Relaxed structures: MnPd5

In MnPd5, every Pd atom was replaced by Pt or Au. Each began in the structure of MnPd5, and the atoms and the lattice relaxed within its symmetry.

MnPd5 (Cmmm), spin-polarized, relaxed in r2SCAN+rVV10:
{"group": "Cmmm", "cell": {"a": 3.868, "b": 11.72, "c": 3.882}, "sites": [["Mn", "2a", 0, 0, 0], ["Pd", "2c", 0, 0.5, 0.5], ["Pd", "4i", 0, 0.3361, 0], ["Pd", "4j", 0, 0.166, 0.5]]}

MnPd5 (Cmmm), spin-polarized, relaxed in HSE03:
{"group": "Cmmm", "cell": {"a": 3.917, "b": 11.791, "c": 3.913}, "sites": [["Mn", "2a", 0, 0, 0], ["Pd", "2c", 0, 0.5, 0.5], ["Pd", "4i", 0, 0.3359, 0], ["Pd", "4j", 0, 0.1665, 0.5]]}

MnPt5 (Cmmm), spin-polarized, relaxed in r2SCAN+rVV10:
{"group": "Cmmm", "cell": {"a": 3.89, "b": 11.788, "c": 3.904}, "sites": [["Mn", "2a", 0, 0, 0], ["Pt", "2c", 0, 0.5, 0.5], ["Pt", "4i", 0, 0.3393, 0], ["Pt", "4j", 0, 0.1671, 0.5]]}

MnPt5 (Cmmm), spin-polarized, relaxed in HSE03:
{"group": "Cmmm", "cell": {"a": 3.888, "b": 11.886, "c": 3.928}, "sites": [["Mn", "2a", 0, 0, 0], ["Pt", "2c", 0, 0.5, 0.5], ["Pt", "4i", 0, 0.338, 0], ["Pt", "4j", 0, 0.1673, 0.5]]}

MnPt5 (Cmmm), spin-polarized, relaxed in HSE06:
{"group": "Cmmm", "cell": {"a": 3.887, "b": 11.894, "c": 3.92}, "sites": [["Mn", "2a", 0, 0, 0], ["Pt", "2c", 0, 0.5, 0.5], ["Pt", "4i", 0, 0.3379, 0], ["Pt", "4j", 0, 0.1673, 0.5]]}

MnAu5 (Cmmm), spin-polarized, relaxed in HSE03:
{"group": "Cmmm", "cell": {"a": 4.127, "b": 12.392, "c": 4.089}, "sites": [["Au", "2c", 0, 0.5, 0.5], ["Au", "4i", 0, 0.3373, 0], ["Au", "4j", 0, 0.1648, 0.5], ["Mn", "2a", 0, 0, 0]]}

MnAu5 (Cmmm), held on the lattice of MnPd5, spin-polarized, relaxed in r2SCAN:
{"group": "Cmmm", "cell": {"a": 3.888, "b": 11.775, "c": 3.899}, "sites": [["Au", "2c", 0, 0.5, 0.5], ["Au", "4i", 0, 0.3376, 0], ["Au", "4j", 0, 0.1636, 0.5], ["Mn", "2a", 0, 0, 0]]}

MnAu5 (Cmmm), held on the lattice of MnPd5, spin-polarized, relaxed in PBEsol:
{"group": "Cmmm", "cell": {"a": 3.848, "b": 11.597, "c": 3.869}, "sites": [["Au", "2c", 0, 0.5, 0.5], ["Au", "4i", 0, 0.3377, 0], ["Au", "4j", 0, 0.1631, 0.5], ["Mn", "2a", 0, 0, 0]]}

MnAu5 (Cmmm), held on the lattice of MnPd5, spin-polarized, relaxed in r2SCAN+rVV10:
{"group": "Cmmm", "cell": {"a": 3.869, "b": 11.72, "c": 3.882}, "sites": [["Au", "2c", 0, 0.5, 0.5], ["Au", "4i", 0, 0.3376, 0], ["Au", "4j", 0, 0.1636, 0.5], ["Mn", "2a", 0, 0, 0]]}

MnAu5 (Cmmm), held on the lattice of MnPd5, spin-polarized, relaxed in HSE03:
{"group": "Cmmm", "cell": {"a": 3.916, "b": 11.793, "c": 3.914}, "sites": [["Au", "2c", 0, 0.5, 0.5], ["Au", "4i", 0, 0.3372, 0], ["Au", "4j", 0, 0.1645, 0.5], ["Mn", "2a", 0, 0, 0]]}

MnAu5 (Cmmm), held on the lattice of MnPd5, spin-polarized, relaxed in HSE06:
{"group": "Cmmm", "cell": {"a": 3.913, "b": 11.797, "c": 3.908}, "sites": [["Au", "2c", 0, 0.5, 0.5], ["Au", "4i", 0, 0.3373, 0], ["Au", "4j", 0, 0.1646, 0.5], ["Mn", "2a", 0, 0, 0]]}
